Relaxed structures: La2YAl3O9

In La2YAl3O9, every La atom was replaced by Sc, Ti or Lu. Each began in the structure of La2YAl3O9, and the atoms and the lattice relaxed within its symmetry.

Lu2YAl3O9 (Cmmm), held on the lattice of La2YAl3O9, relaxed in PBE (VASP):
{"group": "Cmmm", "cell": {"a": 5.347, "b": 16.026, "c": 3.778}, "sites": [["Al", "2b", 0, 0.5, 0], ["Al", "4i", 0, 0.1664, 0], ["Lu", "4j", 0, 0.3263, 0.5], ["O", "2c", 0, 0.5, 0.5], ["O", "4e", 0.25, 0.25, 0], ["O", "4j", 0, 0.1742, 0.5], ["O", "8p", 0.2481, 0.084, 0], ["Y", "2d", 0, 0, 0.5]]}
